Relaxed structures: Ge

One point defect at a time was put into strained Ge: Ge vacancy; F interstitial. The perfect cell has 32 atoms. Its lattice was held, and the atoms relaxed.

Ge (I41/amd), under +1% of biaxial strain in the (001) plane, relaxed in PBEsol (GPAW):
{"group": "I4_1/amd", "origin": 2, "cell": {"a": 4.062, "c": 5.641}, "sites": [["Ge", "4b", 0, 0.25, 0.375]]}

A neutral Ge vacancy in Ge (I41/amd), under +1% of biaxial strain in the (001) plane, 32-atom cell, relaxed in PBEsol (GPAW):
{"group": "I-42m", "cell": {"a": 11.49, "c": 11.282}, "sites": [["Ge", "2b", 0, 0, 0.5], ["Ge", "4c", 0, 0.5, 0], ["Ge", "8i", 0.1085, 0.1085, 0.8981], ["Ge", "8i", 0.1254, 0.1254, 0.372], ["Ge", "8i", 0.2474, 0.2474, 0.9981], ["Ge", "16j", 0.0022, 0.2446, 0.757], ["Ge", "16j", 0.1259, 0.3725, 0.6269]]}

A neutral F interstitial in Ge (I41/amd), under +1% of biaxial strain in the (001) plane, 32-atom cell, relaxed in PBEsol (GPAW):
{"group": "I-42m", "cell": {"a": 11.49, "c": 11.282}, "sites": [["F", "2a", 0, 0, 0], ["Ge", "4d", 0, 0.5, 0.25], ["Ge", "4e", 0, 0, 0.2531], ["Ge", "8f", 0, 0.2525, 0], ["Ge", "8g", 0, 0.2501, 0.5], ["Ge", "8i", 0.1228, 0.1228, 0.8769], ["Ge", "8i", 0.1254, 0.1254, 0.3756], ["Ge", "8i", 0.249, 0.249, 0.7513], ["Ge", "16j", 0.1246, 0.3747, 0.6253]]}
